Relaxed structures: Pd7Cu

One point defect at a time was put into Pd7Cu: Cu vacancy; Pd vacancy (next to 12 Pd); Pd vacancy (next to 2 Cu and 10 Pd). The perfect cell has 32 atoms. Its lattice was held, and the atoms relaxed.

A neutral Cu vacancy in Pd7Cu (Fm-3m), 32-atom cell, relaxed in r2SCAN:
{"group": "Pm-3m", "cell": {"a": 7.752}, "sites": [["Cu", "3d", 0, 0, 0.5], ["Pd", "1a", 0, 0, 0], ["Pd", "3c", 0, 0.5, 0.5], ["Pd", "12i", 0, 0.2504, 0.2504], ["Pd", "12j", 0.2511, 0.2511, 0.5]]}

A neutral Cu vacancy in Pd7Cu (Fm-3m), 32-atom cell, relaxed in PBEsol:
{"group": "Pm-3m", "cell": {"a": 7.691}, "sites": [["Cu", "3d", 0, 0, 0.5], ["Pd", "1a", 0, 0, 0], ["Pd", "3c", 0, 0.5, 0.5], ["Pd", "12i", 0, 0.2504, 0.2504], ["Pd", "12j", 0.2513, 0.2513, 0.5]]}

A neutral Pd vacancy (next to 12 Pd) in Pd7Cu (Fm-3m), 32-atom cell, relaxed in r2SCAN:
{"group": "Pm-3m", "cell": {"a": 7.752}, "sites": [["Cu", "1b", 0.5, 0.5, 0.5], ["Cu", "3d", 0, 0, 0.5], ["Pd", "3c", 0, 0.5, 0.5], ["Pd", "12i", 0, 0.2456, 0.2456], ["Pd", "12j", 0.2484, 0.2484, 0.5]]}

A neutral Pd vacancy (next to 12 Pd) in Pd7Cu (Fm-3m), 32-atom cell, relaxed in PBEsol:
{"group": "Pm-3m", "cell": {"a": 7.691}, "sites": [["Cu", "1b", 0.5, 0.5, 0.5], ["Cu", "3d", 0, 0, 0.5], ["Pd", "3c", 0, 0.5, 0.5], ["Pd", "12i", 0, 0.2457, 0.2457], ["Pd", "12j", 0.2485, 0.2485, 0.5]]}

A neutral Pd vacancy (next to 2 Cu and 10 Pd) in Pd7Cu (Fm-3m), 32-atom cell, relaxed in r2SCAN:
{"group": "Cmmm", "cell": {"a": 10.963, "b": 10.963, "c": 7.752}, "sites": [["Cu", "4g", 0.2492, 0, 0], ["Cu", "4j", 0, 0.2525, 0.5], ["Pd", "2a", 0, 0, 0], ["Pd", "2c", 0, 0.5, 0.5], ["Pd", "2d", 0, 0, 0.5], ["Pd", "4e", 0.25, 0.25, 0], ["Pd", "4f", 0.25, 0.25, 0.5], ["Pd", "4h", 0.248, 0.5, 0.5], ["Pd", "4i", 0, 0.2545, 0], ["Pd", "16r", 0.1231, 0.3783, 0.2438], ["Pd", "16r", 0.1254, 0.1264, 0.25]]}

A neutral Pd vacancy (next to 2 Cu and 10 Pd) in Pd7Cu (Fm-3m), 32-atom cell, relaxed in PBEsol:
{"group": "Cmmm", "cell": {"a": 10.877, "b": 10.877, "c": 7.691}, "sites": [["Cu", "4g", 0.2497, 0, 0], ["Cu", "4j", 0, 0.2521, 0.5], ["Pd", "2a", 0, 0, 0], ["Pd", "2c", 0, 0.5, 0.5], ["Pd", "2d", 0, 0, 0.5], ["Pd", "4e", 0.25, 0.25, 0], ["Pd", "4f", 0.25, 0.25, 0.5], ["Pd", "4h", 0.2483, 0.5, 0.5], ["Pd", "4i", 0, 0.2544, 0], ["Pd", "16r", 0.1232, 0.378, 0.2444], ["Pd", "16r", 0.1253, 0.1262, 0.2498]]}
